Cubic KRbCrF6 from first principles

This crystal was modelled from Rb2CrF6 (Fm-3m) by replacing 50% of the Rb by K in an ordered pattern.

Method
VASP relaxed the cell in PBEsol, with PBE PAW potentials (F, K_sv, Cr_pv, Rb_sv), a 520 eV cutoff, Gaussian smearing of 0.1 eV. A copy was also relaxed with the machine-learned potential MACE-MPA-0 and LAK (VASP).

Computing times, on virtual CPUs of a shared server
Method | k-points | One run
PBEsol (VASP) | 6×6×6 | 2.6 min on 2 CPUs
LAK (VASP) | 6×6×6 | 2.9 min on 12 CPUs
HSE06 (VASP) | 4×4×4 | 21 min on 16 CPUs
MACE-MPA-0 | n/a | under 1 s on 1 CPU
One run is the wall time to compute the 9-atom cell from scratch, at fixed geometry with those k-points, plus any analysis of its bands, orbitals and charges, which differs between methods.

The density of states is a broadened average over interpolated bands, and can be 20% or more from the value at the Fermi level itself. The orbitals' densities at the program's own Fermi level add up to more than the PBEsol density of states. Two such values in three are over 10% too low, and some by half. PBEsol often misses the gap of magnetic compounds like this one. The spins were started parallel, and another order may lie lower. The k-mesh alone can make changes of about 3% in the density of states, so its trend here is hardly resolved.

Properties
Property | PBEsol | MACE-MPA-0 | LAK
Formation energy (eV/atom) | −2.742 | n/a | −3.036
Spin moment per atom (μB) | 0.22 | n/a | 0.22
Volume per atom (Å³) | 16.04 | 18.81 | 15.45
Bulk modulus (GPa) | n/a | 18 | n/a
Density of states within 0.4 eV of E_F (states/eV per atom) | 0.42 | n/a | 0.42

It has no band gap in PBEsol, and the states at the Fermi level are mainly Cr d and F p. In ABINIT, PBEsol gives a volume per atom of 16.37 Å³.

Stability
At 0 K, PBEsol finds no imaginary vibration at the zone centre.

Structure
The crystal is cubic, F-43m (No. 216), with a = 8.328 Å. Its sites are F 24f (0, 0, 0.220); Cr 4a (0, 0, 0); K 4d (1/4, 1/4, 3/4); Rb 4c (1/4, 1/4, 1/4).